Computed properties of LiVOsSn (F-43m)

LiVOsSn was derived from LiNbOsSn (F-43m) by replacing Nb by V.

Method
The geometry is from PBEsol (GPAW, 550 eV cutoff) under symmetry constraints. Values from the hybrid HSE06 (VASP), the machine-learned potential PET-OMAD-S and r2SCAN (GPAW) follow a separate relaxation.

Computing times, on virtual CPUs of a shared Intel Xeon server
Method | k-points | One run
PBEsol (GPAW) | 8×8×8 | 23 s on 2 CPUs
r2SCAN (GPAW) | 8×8×8 | 62 s on 2 CPUs
MS0 (VASP) | 8×8×8 | not given
r2SCANh (VASP) | 4×4×4 | not given
HSE06 (VASP) | 4×4×4 | not given
RPA@r2SCAN (VASP) | n/a | not given
PET-OMAD-S | n/a | under 1 s on 1 CPU
PBEsol+DMFT (w2dynamics) | 18×18×18 | not given
One run is the wall time to compute the 4-atom cell from scratch, at fixed geometry with those k-points, plus any analysis of its bands, orbitals and charges, which differs between methods. Semilocal runs correct the energies, forces and stresses of r2SCANh (VASP) and HSE06 (VASP) for a coarse k-mesh, and a single run's time leaves them out. The RPA's time for a cell covers about twenty starts of its program, on the primitive cell and several k-meshes, which count as one run. DMFT's k-points and times are for primitive cells, which can have fewer atoms, and one run covers its bands and all the iterations of its loop.

Spin-orbit coupling is left out of the properties listed below, though the crystal holds Os. The HSE06 k-mesh is coarse, which can put its gap about 0.05 eV off.

Structure
The crystal is cubic (F-43m). Its primitive cell in extended XYZ format, in Å:
4
Lattice="0 3.0772 3.0772 3.0772 0 3.0772 3.0772 3.0772 0" pbc="T T T"
Li 0 0 0
V 4.616 4.616 4.616
Sn 1.539 1.539 1.539
Os 3.077 3.077 3.077

Stability
At 0 K, PBEsol finds no imaginary vibration at the zone centre. The RPA's numerical error is about 5 meV per atom in a crystal with a clear gap and 15 in one without, or at times three times that, so it doesn't resolve smaller differences. In RPA@r2SCAN (VASP), at the PBEsol geometry and so with some strain energy, this crystal's formation energy from the elements is −0.226 eV/atom.

Properties
Property | PBEsol | HSE06 | PET-OMAD-S | r2SCAN
Band gap (eV) | 0.14 | 0.82 | n/a | 0.40
Formation energy (eV/atom) | −0.175 | −0.312 | −0.159 | −0.228
Volume per atom (Å³) | 14.57 | 14.58 | 14.56 | 14.80
Bulk modulus (GPa) | 175 | n/a | 166 | 172
Harmonic-mean electron mass (m_e) | n/a | 0.634 | n/a | 0.709
Harmonic-mean hole mass (m_e) | n/a | 0.50 | n/a | 0.58
Shear modulus (GPa) | 62 | n/a | 46 | 60
Debye temperature from elasticity (K) | 334 | n/a | 288 | 328
Highest TO phonon at Γ (cm⁻¹) | 434 | n/a | 401 | 426

Dynamical mean-field theory (PBEsol+DMFT in w2dynamics; U = 4.9 eV and J = 0.64 eV on V d) describes the paramagnet at 600 K. Such results depend on U and J. The paramagnet is a semimetal, or has a gap too narrow to survive at this temperature. It has no large unscreened d moment.